Relaxed structures: MgZn2Te3

In MgZn2Te3 at 2 GPa, every Mg atom was replaced by Cu or Cd. Each began in the structure of MgZn2Te3, and the atoms and the lattice relaxed at 2 GPa within its symmetry.

CuZn2Te3 (P3m1), at 2 GPa, relaxed in PBE (Quantum ESPRESSO):
{"group": "P3m1", "cell": {"a": 4.24, "c": 10.422}, "sites": [["Cu", "1a", 0, 0, 0.0044], ["Te", "1a", 0, 0, 0.7577], ["Te", "1b", "1/3", "2/3", 0.4161], ["Te", "1c", "2/3", "1/3", 0.076], ["Zn", "1b", "1/3", "2/3", 0.6691], ["Zn", "1c", "2/3", "1/3", 0.3268]]}

CdZn2Te3 (P3m1), at 2 GPa, relaxed in PBE (Quantum ESPRESSO):
{"group": "P3m1", "cell": {"a": 4.397, "c": 10.868}, "sites": [["Cd", "1a", 0, 0, 0.9949], ["Te", "1a", 0, 0, 0.7369], ["Te", "1b", "1/3", "2/3", 0.4173], ["Te", "1c", "2/3", "1/3", 0.0988], ["Zn", "1b", "1/3", "2/3", 0.6606], ["Zn", "1c", "2/3", "1/3", 0.3414]]}
